Relaxed structures: HfZrS4

Biaxial strain was applied to HfZrS4 in the (0001) plane. Positive strain is tensile. The atoms and the rest of the lattice relaxed, so that the only stress is the imposed one.

HfZrS4 (P-3m1), relaxed in PBE+D3(BJ) (VASP):
{"group": "P-3m1", "cell": {"a": 3.616, "c": 11.472}, "sites": [["Hf", "1b", 0, 0, 0.5], ["S", "2d", "1/3", "2/3", 0.1281], ["S", "2d", "1/3", "2/3", 0.626], ["Zr", "1a", 0, 0, 0]]}

HfZrS4 (P-3m1), relaxed in LDA (GPAW):
{"group": "P-3m1", "cell": {"a": 3.574, "c": 11.317}, "sites": [["Hf", "1b", 0, 0, 0.5], ["S", "2d", "1/3", "2/3", 0.1288], ["S", "2d", "1/3", "2/3", 0.6271], ["Zr", "1a", 0, 0, 0]]}

HfZrS4 (P-3m1), relaxed in r2SCAN+rVV10 (VASP):
{"group": "P-3m1", "cell": {"a": 3.649, "c": 11.725}, "sites": [["Hf", "1b", 0, 0, 0.5], ["S", "2d", "1/3", "2/3", 0.1241], ["S", "2d", "1/3", "2/3", 0.6215], ["Zr", "1a", 0, 0, 0]]}

HfZrS4 (P-3m1), +1.5% biaxial strain in the (0001) plane, relaxed in PBE+D3(BJ) (VASP):
{"group": "P-3m1", "cell": {"a": 3.67, "c": 11.401}, "sites": [["Hf", "1b", 0, 0, 0.5], ["S", "2d", "1/3", "2/3", 0.1267], ["S", "2d", "1/3", "2/3", 0.6246], ["Zr", "1a", 0, 0, 0]]}

HfZrS4 (P-3m1), +1.5% biaxial strain in the (0001) plane, relaxed in r2SCAN+rVV10 (VASP):
{"group": "P-3m1", "cell": {"a": 3.703, "c": 11.639}, "sites": [["Hf", "1b", 0, 0, 0.5], ["S", "2d", "1/3", "2/3", 0.1229], ["S", "2d", "1/3", "2/3", 0.6202], ["Zr", "1a", 0, 0, 0]]}

HfZrS4 (P-3m1), +1.5% biaxial strain in the (0001) plane, relaxed in LDA (SIESTA):
{"group": "P-3m1", "cell": {"a": 3.627, "c": 11.182}, "sites": [["Hf", "1b", 0, 0, 0.5], ["S", "2d", "1/3", "2/3", 0.129], ["S", "2d", "1/3", "2/3", 0.6264], ["Zr", "1a", 0, 0, 0]]}

HfZrS4 (P-3m1), +3% biaxial strain in the (0001) plane, relaxed in PBE+D3(BJ) (VASP):
{"group": "P-3m1", "cell": {"a": 3.724, "c": 11.324}, "sites": [["Hf", "1b", 0, 0, 0.5], ["S", "2d", "1/3", "2/3", 0.1252], ["S", "2d", "1/3", "2/3", 0.6232], ["Zr", "1a", 0, 0, 0]]}

HfZrS4 (P-3m1), +3% biaxial strain in the (0001) plane, relaxed in r2SCAN+rVV10 (VASP):
{"group": "P-3m1", "cell": {"a": 3.758, "c": 11.549}, "sites": [["Hf", "1b", 0, 0, 0.5], ["S", "2d", "1/3", "2/3", 0.1216], ["S", "2d", "1/3", "2/3", 0.6189], ["Zr", "1a", 0, 0, 0]]}

HfZrS4 (P-3m1), +3% biaxial strain in the (0001) plane, relaxed in LDA (SIESTA):
{"group": "P-3m1", "cell": {"a": 3.681, "c": 11.105}, "sites": [["Hf", "1b", 0, 0, 0.5], ["S", "2d", "1/3", "2/3", 0.1275], ["S", "2d", "1/3", "2/3", 0.6249], ["Zr", "1a", 0, 0, 0]]}

HfZrS4 (P-3m1), +4.5% biaxial strain in the (0001) plane, relaxed in PBE+D3(BJ) (VASP):
{"group": "P-3m1", "cell": {"a": 3.779, "c": 11.239}, "sites": [["Hf", "1b", 0, 0, 0.5], ["S", "2d", "1/3", "2/3", 0.1238], ["S", "2d", "1/3", "2/3", 0.6217], ["Zr", "1a", 0, 0, 0]]}

HfZrS4 (P-3m1), +4.5% biaxial strain in the (0001) plane, relaxed in LDA (GPAW):
{"group": "P-3m1", "cell": {"a": 3.735, "c": 11.106}, "sites": [["Hf", "1b", 0, 0, 0.5], ["S", "2d", "1/3", "2/3", 0.124], ["S", "2d", "1/3", "2/3", 0.6224], ["Zr", "1a", 0, 0, 0]]}

HfZrS4 (P-3m1), +4.5% biaxial strain in the (0001) plane, relaxed in r2SCAN+rVV10 (VASP):
{"group": "P-3m1", "cell": {"a": 3.813, "c": 11.453}, "sites": [["Hf", "1b", 0, 0, 0.5], ["S", "2d", "1/3", "2/3", 0.1203], ["S", "2d", "1/3", "2/3", 0.6176], ["Zr", "1a", 0, 0, 0]]}

HfZrS4 (P-3m1), +4.5% biaxial strain in the (0001) plane, other dimensions held, relaxed in PBE+D3(BJ) (VASP):
{"group": "P-3m1", "cell": {"a": 3.779, "c": 11.472}, "sites": [["Hf", "1b", 0, 0, 0.5], ["S", "2d", "1/3", "2/3", 0.1217], ["S", "2d", "1/3", "2/3", 0.6196], ["Zr", "1a", 0, 0, 0]]}

HfZrS4 (P-3m1), +4.5% biaxial strain in the (0001) plane, other dimensions held, relaxed in r2SCAN+rVV10 (VASP):
{"group": "P-3m1", "cell": {"a": 3.813, "c": 11.724}, "sites": [["Hf", "1b", 0, 0, 0.5], ["S", "2d", "1/3", "2/3", 0.1178], ["S", "2d", "1/3", "2/3", 0.6152], ["Zr", "1a", 0, 0, 0]]}

HfZrS4 (P-3m1), +4.5% biaxial strain in the (0001) plane, other dimensions held, relaxed in LDA (SIESTA):
{"group": "P-3m1", "cell": {"a": 3.734, "c": 11.251}, "sites": [["Hf", "1b", 0, 0, 0.5], ["S", "2d", "1/3", "2/3", 0.1238], ["S", "2d", "1/3", "2/3", 0.6212], ["Zr", "1a", 0, 0, 0]]}
